Relaxed structures: Pt3Ni3Ge2Si

Biaxial strain was applied to Pt3Ni3Ge2Si in the (001) plane. Positive strain is tensile. Indices refer to the conventional cell of the ordered crystal (Pm). On the hexagonal axes of the simpler crystal in which Ni and Pt aren't told apart, (001) is of the type {10-10}. The atoms and the rest of the lattice relaxed, so that the only stress is the imposed one.

Pt3Ni3Ge2Si (Pm), -1.5% biaxial strain in the (001) plane, relaxed in PBEsol (Quantum ESPRESSO):
{"group": "Pm", "cell": {"a": 6.146, "b": 3.421, "c": 6.366, "beta": 118.11}, "sites": [["Ge", "1a", 0.3482, 0, 0.6822], ["Ge", "1b", 0.9787, 0.5, 0.9784], ["Ni", "1a", 0.7379, 0, 0.0037], ["Ni", "1a", 0.9926, 0, 0.7313], ["Ni", "1b", 0.6292, 0.5, 0.5965], ["Pt", "1a", 0.271, 0, 0.2768], ["Pt", "1b", 0.4011, 0.5, 0.9997], ["Pt", "1b", 0.9657, 0.5, 0.3892], ["Si", "1a", 0.6756, 0, 0.3422]]}

Pt3Ni3Ge2Si (Pm), -3% biaxial strain in the (001) plane, relaxed in PBEsol (Quantum ESPRESSO):
{"group": "Pm", "cell": {"a": 6.052, "b": 3.369, "c": 6.437, "beta": 117.16}, "sites": [["Ge", "1a", 0.3528, 0, 0.6815], ["Ge", "1b", 0.9779, 0.5, 0.9762], ["Ni", "1a", 0.738, 0, 0.0068], ["Ni", "1a", 0.9914, 0, 0.7276], ["Ni", "1b", 0.6278, 0.5, 0.599], ["Pt", "1a", 0.2699, 0, 0.2777], ["Pt", "1b", 0.3989, 0.5, 0.9972], ["Pt", "1b", 0.968, 0.5, 0.3919], ["Si", "1a", 0.6752, 0, 0.3422]]}

Pt3Ni3Ge2Si (Pm), -4.5% biaxial strain in the (001) plane, relaxed in PBEsol (Quantum ESPRESSO):
{"group": "Pm", "cell": {"a": 5.959, "b": 3.317, "c": 6.527, "beta": 116.4}, "sites": [["Ge", "1a", 0.3579, 0, 0.6815], ["Ge", "1b", 0.9759, 0.5, 0.9728], ["Ni", "1a", 0.7389, 0, 0.0115], ["Ni", "1a", 0.9902, 0, 0.7243], ["Ni", "1b", 0.6269, 0.5, 0.5977], ["Pt", "1a", 0.2673, 0, 0.2781], ["Pt", "1b", 0.3973, 0.5, 0.9961], ["Pt", "1b", 0.9716, 0.5, 0.3968], ["Si", "1a", 0.674, 0, 0.3413]]}

Pt3Ni3Ge2Si (Pm), -4.5% biaxial strain in the (001) plane, other dimensions held, relaxed in PBEsol (Quantum ESPRESSO):
{"group": "Pm", "cell": {"a": 5.959, "b": 3.317, "c": 6.243, "beta": 118.09}, "sites": [["Ge", "1a", 0.3511, 0, 0.6802], ["Ge", "1b", 0.9747, 0.5, 0.974], ["Ni", "1a", 0.7393, 0, 0.0065], ["Ni", "1a", 0.9916, 0, 0.731], ["Ni", "1b", 0.6216, 0.5, 0.5971], ["Pt", "1a", 0.2665, 0, 0.2713], ["Pt", "1b", 0.4035, 0.5, 0.9997], ["Pt", "1b", 0.9756, 0.5, 0.3967], ["Si", "1a", 0.6762, 0, 0.3434]]}
